Crystal record: HfZrNbTe6 (P3m1)

This crystal was derived from HfZrNbS6 (P3m1; itself made from HfS2 by substitution) by replacing S by Te.

We optimised the atoms and lattice with plane-wave PBE+D3(BJ) in VASP, keeping the symmetry.

Computing times, on virtual CPUs of a shared server
Method | k-points | Work | Runs | Total CPU time
PBE+D3(BJ) (VASP) | 9×9×2 or 10×10×2 | 4 cells of 9 atoms, relaxed | 24 | 46 min
r2SCAN+rVV10 (VASP) | 9×9×2 or 10×10×2 | 4 cells of 9 atoms, fixed geometry | 4 | 88 min
This crystal was computed as one of a series. A total includes any relaxation, mostly from another method's geometry, and further runs for band edges, spin states, other properties or references, whose cells and meshes can differ.

The density of states is a broadened average over interpolated bands, and can be 20% or more from the value at the Fermi level itself.

Property | PBE+D3(BJ)
Formation energy (eV/atom) | −0.689
Volume per atom (Å³) | 27.03
Density of states at E_F (states/eV per atom) | 0.50

It has no band gap in PBE+D3(BJ), and the states at the Fermi level are mainly Nb d and Te p.

{"space_group": "P3m1 (No. 156)", "abc_angstrom": [3.78, 3.78, 19.659], "angles": [90, 90, 120], "sites": [["Te", "1c", 0.6667, 0.3333, 0.7637], ["Te", "1b", 0.3333, 0.6667, 0.9095], ["Te", "1c", 0.6667, 0.3333, 0.4251], ["Te", "1b", 0.3333, 0.6667, 0.5734], ["Te", "1c", 0.6667, 0.3333, 0.0902], ["Te", "1b", 0.3333, 0.6667, 0.2381], ["Zr", "1a", 0, 0, 0.6685], ["Nb", "1a", 0, 0, 0.9998], ["Hf", "1a", 0, 0, 0.3316]]}